Relaxed structures: Sn4Ge3Si3

Shear strain was applied to Sn4Ge3Si3 between [11-20] and [0001]. The strain is the decrease of the right angle between them, in hundredths of a radian. Only the atoms relaxed in the strained cells.

Sn4Ge3Si3 (R3m), +1.8% shear strain between [11-20] and [0001], relaxed in PBEsol (VASP):
10
Lattice="-2.094 -0.0188 -3.6269 -2.094 -0.0188 3.6269 2.2502 17.371 1.209" pbc="T T T"
Si -2.081 3.244 -1.208
Sn -2.035 5.815 -1.209
Sn 0.016 2.364 0.001
Sn 0.098 10.686 -0.001
Ge 0.14 13.344 0.001
Sn -2.041 7.09 1.209
Ge -1.992 9.706 1.208
Ge -1.955 17.035 1.209
Si 0.14 14.023 2.419
Si 0.139 16.373 2.418

Sn4Ge3Si3 (R3m), +3.6% shear strain between [11-20] and [0001], relaxed in PBEsol (VASP):
10
Lattice="-2.094 -0.0377 -3.6269 -2.094 -0.0377 3.6269 2.4064 17.3899 1.209" pbc="T T T"
Ge 0.277 17.054 -2.419
Si -2.073 3.225 -1.206
Sn -1.978 5.794 -1.209
Sn 0.027 2.363 0.003
Sn 0.205 10.687 -0.002
Ge 0.277 13.344 0.001
Sn -1.989 7.073 1.209
Ge -1.881 9.687 1.207
Si 0.277 14.023 2.419
Si 0.278 16.373 2.417

Sn4Ge3Si3 (R3m), +5.4% shear strain between [11-20] and [0001], relaxed in PBEsol (VASP):
10
Lattice="-2.094 -0.0565 -3.6269 -2.094 -0.0565 3.6269 2.5625 17.4087 1.209" pbc="T T T"
Ge 0.414 17.054 -2.418
Si -2.067 3.206 -1.202
Sn -1.921 5.772 -1.209
Sn 0.038 2.362 0.006
Sn 0.315 10.688 -0.005
Ge 0.414 13.344 -0.001
Sn -1.937 7.058 1.209
Ge -1.767 9.668 1.203
Si 0.412 14.024 2.417
Si 0.417 16.373 2.418
